Relaxed structures: PbSiC2

In PbSiC2, every Pb atom was replaced by Ge or Sn. Each began in the structure of PbSiC2, and the atoms and the lattice relaxed within its symmetry.

GeSiC2 (P3m1), relaxed in PBEsol (GPAW):
{"group": "P3m1", "cell": {"a": 3.16, "c": 10.363}, "sites": [["C", "1a", 0, 0, 0.7588], ["C", "1b", "1/3", "2/3", 0.0005], ["C", "1b", "1/3", "2/3", 0.501], ["C", "1c", "2/3", "1/3", 0.2412], ["Ge", "1b", "1/3", "2/3", 0.6917], ["Ge", "1c", "2/3", "1/3", 0.4343], ["Si", "1a", 0, 0, 0.9411], ["Si", "1b", "1/3", "2/3", 0.1834]]}
